Relaxed structures: Li16Ta2N8O

In Li16Ta2N8O, every N atom was replaced by P or As. Each began in the structure of Li16Ta2N8O, and the atoms and the lattice relaxed within its symmetry.

Li16Ta2N8O (R-3), relaxed in PBEsol (VASP):
{"group": "R-3", "cell": {"a": 5.935, "c": 25.258}, "sites": [["Li", "6c", 0, 0, 0.0776], ["Li", "6c", 0, 0, 0.4173], ["Li", "18f", 0.0075, 0.3672, 0.3096], ["Li", "18f", 0.0241, 0.3896, 0.8086], ["N", "6c", 0, 0, 0.3267], ["N", "18f", 0.001, 0.3125, 0.2246], ["O", "3a", 0, 0, 0], ["Ta", "6c", 0, 0, 0.2494]]}
